Relaxed structures: YPdZn

In YPdZn, one Zn atom in 9 was replaced by Ga, In or Au. All runs used one cell of 27 atoms, in which the atoms and the lattice relaxed.

YPdZn (P31m), relaxed in r2SCAN:
{"group": "P31m", "cell": {"a": 7.273, "c": 3.833}, "sites": [["Pd", "1a", 0, 0, 0.0006], ["Pd", "2b", "1/3", "2/3", 0.4996], ["Y", "3c", 0, 0.5952, 0.9998], ["Zn", "3c", 0, 0.2499, 0.5003]]}

YPdZn (P31m), relaxed in PBEsol:
{"group": "P31m", "cell": {"a": 7.205, "c": 3.797}, "sites": [["Pd", "1a", 0, 0, 0.9993], ["Pd", "2b", "1/3", "2/3", 0.5004], ["Y", "3c", 0, 0.4045, 0.0003], ["Zn", "3c", 0, 0.7487, 0.4996]]}

YPdZn (P31m), relaxed in r2SCAN+SOC:
{"group": "P31m", "cell": {"a": 7.268, "c": 3.836}, "sites": [["Pd", "1a", 0, 0, 0.0006], ["Pd", "2b", "1/3", "2/3", 0.4995], ["Y", "3c", 0, 0.595, 0.9998], ["Zn", "3c", 0, 0.2497, 0.5003]]}

YPdZn (P31m), relaxed in HSE06:
{"group": "P31m", "cell": {"a": 7.321, "c": 3.844}, "sites": [["Pd", "1a", 0, 0, 0.0002], ["Pd", "2b", "1/3", "2/3", 0.4998], ["Y", "3c", 0, 0.5953, 0], ["Zn", "3c", 0, 0.2503, 0.5001]]}

Ga substituting for Zn in YPdZn (P31m), 1 in 9, relaxed in r2SCAN:
27
Lattice="7.2757 0 3.831 -3.6383 6.299 3.832 -3.6383 -6.299 3.832" pbc="T T T"
Y -1.47 -2.542 3.835
Pd 0.004 0 3.795
Y 2.958 0 3.818
Y -1.47 2.542 3.835
Zn -2.719 -4.716 5.726
Pd 0.011 -4.189 5.749
Pd -3.641 -2.091 5.748
Pd 3.634 -2.092 5.749
Zn -1.797 0 5.743
Zn 5.451 0 5.738
Pd -3.641 2.091 5.748
Pd 3.634 2.092 5.749
Pd 0.011 4.189 5.749
Zn -2.719 4.716 5.726
Zn 0.892 -1.539 5.754
Zn 0.892 1.539 5.754
Y 2.16 -3.746 7.658
Y -1.481 -2.555 7.667
Y -4.316 0 7.674
Pd -0.027 0 7.706
Y 2.939 0 7.66
Y -1.481 2.555 7.667
Y 2.16 3.746 7.658
Zn 0.917 -1.594 9.594
Ga -1.824 0 9.593
Zn 0.917 1.594 9.594
Pd -0.013 0 11.487

Ga substituting for Zn in YPdZn (P31m), 1 in 9, relaxed in PBEsol:
27
Lattice="7.2074 0 3.7955 -3.604 6.2427 3.7962 -3.604 -6.2427 3.7962" pbc="T T T"
Y -1.454 -2.518 3.798
Pd 0.004 0 3.766
Y 2.925 0 3.786
Pd 7.191 0 3.787
Y -1.454 2.518 3.798
Zn -2.689 -4.668 5.674
Pd 0.014 -4.157 5.694
Pd -3.605 -2.074 5.695
Pd 3.599 -2.074 5.697
Zn 0.891 -1.54 5.701
Zn -1.794 0 5.691
Zn 5.389 0 5.685
Zn 0.891 1.54 5.701
Pd -3.605 2.074 5.695
Pd 3.599 2.074 5.697
Pd 0.014 4.157 5.694
Zn -2.689 4.668 5.674
Y 2.141 -3.711 7.59
Y -1.463 -2.533 7.592
Y -4.281 0 7.599
Pd -0.025 0 7.629
Y 2.911 0 7.591
Y -1.463 2.533 7.592
Y 2.141 3.711 7.59
Zn 0.913 -1.586 9.503
Ga -1.815 0 9.501
Zn 0.913 1.586 9.503

Ga substituting for Zn in YPdZn (P31m), 1 in 9, relaxed in HSE06:
27
Lattice="7.3252 0 3.8386 -3.663 6.3388 3.8394 -3.663 -6.3388 3.8394" pbc="T T T"
Y -1.481 -2.554 3.845
Pd 0.006 0 3.811
Y 2.989 0 3.822
Y -1.481 2.554 3.845
Zn -2.738 -4.75 5.732
Zn 5.496 0 5.745
Zn -2.738 4.75 5.732
Pd 0.012 -4.217 5.761
Pd -3.668 -2.108 5.755
Pd 3.66 -2.105 5.761
Zn 0.899 -1.55 5.775
Zn -1.814 0 5.764
Zn 0.899 1.55 5.775
Pd -3.668 2.108 5.755
Pd 3.66 2.105 5.761
Pd 0.012 4.217 5.761
Y 2.173 -3.782 7.665
Y -1.496 -2.567 7.684
Y -4.336 0 7.693
Pd -0.032 0 7.737
Y 2.964 0 7.674
Y -1.496 2.567 7.684
Y 2.173 3.782 7.665
Zn 0.929 -1.614 9.609
Ga -1.851 0 9.608
Zn 0.929 1.614 9.609
Pd -0.014 0 11.489

In substituting for Zn in YPdZn (P31m), 1 in 9, relaxed in r2SCAN:
27
Lattice="7.3291 0 3.8342 -3.6625 6.3341 3.8303 -3.6625 -6.3341 3.8303" pbc="T T T"
Pd 0.052 0 0.182
Pd -0.022 0 3.748
Y -1.485 -2.562 3.818
Y 2.911 0 3.824
Y -1.485 2.562 3.818
Pd 0.011 -4.193 5.747
Pd 3.656 -2.117 5.738
Zn 0.911 -1.592 5.676
Zn -1.822 0 5.706
Zn 5.415 0 5.739
Zn 0.911 1.592 5.676
Pd 3.656 2.117 5.738
Pd 0.011 4.193 5.747
Zn -2.712 -4.657 5.772
Pd -3.669 -2.06 5.761
Pd -3.669 2.06 5.761
Zn -2.712 4.657 5.772
Y -1.463 -2.567 7.637
Pd 0.072 0 7.566
Y 2.954 0 7.648
Y -1.463 2.567 7.637
Y 2.184 -3.709 7.702
Y -4.393 0 7.686
Y 2.184 3.709 7.702
Zn 0.89 -1.546 9.623
In -1.751 0 9.626
Zn 0.89 1.546 9.623

In substituting for Zn in YPdZn (P31m), 1 in 9, relaxed in PBEsol:
27
Lattice="7.261 0 3.7977 -3.6289 6.2751 3.7945 -3.6289 -6.2751 3.7945" pbc="T T T"
Pd 0.047 0 0.165
Pd -0.024 0 3.721
Y -1.474 -2.535 3.785
Y 2.885 0 3.789
Y -1.474 2.535 3.785
Zn 0.911 -1.586 5.624
Zn 0.911 1.586 5.624
Zn -2.686 -4.615 5.719
Pd 0.008 -4.154 5.691
Pd 3.621 -2.101 5.683
Pd -3.637 -2.047 5.71
Zn -1.818 0 5.66
Zn 5.361 0 5.683
Pd -3.637 2.047 5.71
Pd 3.621 2.101 5.683
Pd 0.008 4.154 5.691
Zn -2.686 4.615 5.719
Pd 0.071 0 7.501
Y 2.164 -3.678 7.63
Y -1.448 -2.54 7.563
Y -4.354 0 7.613
Y 2.931 0 7.577
Y -1.448 2.54 7.563
Y 2.164 3.678 7.63
Zn 0.892 -1.542 9.529
In -1.752 0 9.53
Zn 0.892 1.542 9.529

In substituting for Zn in YPdZn (P31m), 1 in 9, relaxed in HSE06:
27
Lattice="7.3729 0 3.8436 -3.6841 6.3745 3.8391 -3.6841 -6.3745 3.8391" pbc="T T T"
Pd 0.054 0 0.166
Y -1.493 -2.578 3.828
Pd -0.017 0 3.761
Y 2.936 0 3.826
Y -1.493 2.578 3.828
Zn 0.915 -1.6 5.693
Zn -1.833 0 5.726
Zn 5.456 0 5.749
Zn 0.915 1.6 5.693
Zn -2.729 -4.69 5.782
Pd 0.014 -4.224 5.761
Pd -3.694 -2.073 5.771
Pd 3.678 -2.129 5.754
Pd -3.694 2.073 5.771
Pd 3.678 2.129 5.754
Pd 0.014 4.224 5.761
Zn -2.729 4.69 5.782
Pd 0.069 0 7.599
Y 2.194 -3.739 7.715
Y -1.475 -2.583 7.658
Y -4.41 0 7.709
Y 2.971 0 7.664
Y -1.475 2.583 7.658
Y 2.194 3.739 7.715
Zn 0.897 -1.566 9.647
In -1.769 0 9.648
Zn 0.897 1.566 9.647

Au substituting for Zn in YPdZn (P31m), 1 in 9, relaxed in r2SCAN:
27
Lattice="7.3393 0 3.8154 -3.6687 6.2999 3.8136 -3.6687 -6.2999 3.8136" pbc="T T T"
Pd 0.106 0 0.122
Zn -1.851 0 1.939
Zn 0.927 -1.633 1.97
Zn 0.927 1.633 1.97
Y -1.509 -2.554 3.807
Pd -0.008 0 3.825
Y 2.98 0 3.81
Y -1.509 2.554 3.807
Pd -3.694 -2.079 5.724
Pd 3.674 -2.128 5.696
Zn 0.956 -1.634 5.662
Zn -1.877 0 5.67
Zn 0.956 1.634 5.662
Pd -3.694 2.079 5.724
Pd 3.674 2.128 5.696
Pd -0.075 -4.126 5.751
Pd -0.075 4.126 5.751
Pd 0.104 0 7.487
Y 2.195 -3.787 7.622
Y -1.485 -2.467 7.646
Y 2.986 0 7.596
Y -1.485 2.467 7.646
Y 2.195 3.787 7.622
Y -4.353 0 7.671
Zn 0.909 -1.514 9.528
Au -1.858 0 9.546
Zn 0.909 1.514 9.528

Au substituting for Zn in YPdZn (P31m), 1 in 9, relaxed in PBEsol:
27
Lattice="7.2679 0 3.778 -3.6335 6.2452 3.7772 -3.6335 -6.2452 3.7772" pbc="T T T"
Pd 0.101 0 0.129
Y -1.495 -2.531 3.774
Pd -0.012 0 3.782
Y 2.948 0 3.77
Y -1.495 2.531 3.774
Pd 3.639 -2.109 5.64
Zn 0.95 -1.626 5.601
Zn -1.869 0 5.618
Zn 0.95 1.626 5.601
Pd 3.639 2.109 5.64
Zn -2.71 -4.614 5.733
Pd -0.065 -4.099 5.695
Pd -3.664 -2.06 5.669
Zn 5.42 0 5.693
Pd -3.664 2.06 5.669
Pd -0.065 4.099 5.695
Zn -2.71 4.614 5.733
Pd 0.097 0 7.412
Y 2.174 -3.753 7.549
Y 2.95 0 7.522
Y 2.174 3.753 7.549
Y -1.47 -2.444 7.569
Y -4.312 0 7.601
Y -1.47 2.444 7.569
Zn 0.897 -1.508 9.438
Zn 0.897 1.508 9.438
Au -1.825 0 9.456

Au substituting for Zn in YPdZn (P31m), 1 in 9, relaxed in r2SCAN+SOC:
27
Lattice="7.3323 0 3.8153 -3.666 6.298 3.8149 -3.666 -6.298 3.8149" pbc="T T T"
Pd 0.106 0 0.123
Zn -1.849 0 1.941
Zn 0.927 -1.632 1.972
Zn 0.927 1.632 1.972
Y -1.508 -2.553 3.809
Pd -0.007 0 3.827
Y 2.983 0 3.808
Y -1.508 2.553 3.809
Pd -3.695 -2.08 5.724
Pd 3.67 -2.128 5.697
Zn 0.954 -1.633 5.663
Zn -1.878 0 5.669
Zn 0.954 1.633 5.663
Pd -3.695 2.08 5.724
Pd 3.67 2.128 5.697
Pd -0.074 -4.125 5.752
Pd -0.074 4.125 5.752
Pd 0.099 0 7.488
Y 2.191 -3.792 7.621
Y -1.486 -2.462 7.649
Y 2.982 0 7.595
Y -1.486 2.462 7.649
Y 2.191 3.792 7.621
Y -4.343 0 7.675
Zn 0.905 -1.511 9.53
Au -1.854 0 9.548
Zn 0.905 1.511 9.53

Au substituting for Zn in YPdZn (P31m), 1 in 9, relaxed in HSE06:
27
Lattice="7.3889 0 3.8241 -3.6926 6.3417 3.8206 -3.6926 -6.3417 3.8206" pbc="T T T"
Pd 0.103 0 0.114
Zn -1.863 0 1.946
Zn 0.936 -1.64 1.976
Zn 0.936 1.64 1.976
Y -1.519 -2.569 3.817
Pd -0.008 0 3.84
Y 3.014 0 3.815
Y -1.519 2.569 3.817
Pd -3.722 -2.095 5.733
Pd 3.702 -2.141 5.708
Zn 0.967 -1.647 5.675
Zn -1.896 0 5.682
Zn 0.967 1.647 5.675
Pd -3.722 2.095 5.733
Pd 3.702 2.141 5.708
Pd -0.074 -4.156 5.762
Pd -0.074 4.156 5.762
Pd 0.098 0 7.507
Y 2.21 -3.821 7.633
Y 3.006 0 7.609
Y 2.21 3.821 7.633
Y -1.494 -2.478 7.66
Y -4.377 0 7.689
Y -1.494 2.478 7.66
Zn 0.918 -1.531 9.545
Zn 0.918 1.531 9.545
Au -1.876 0 9.561
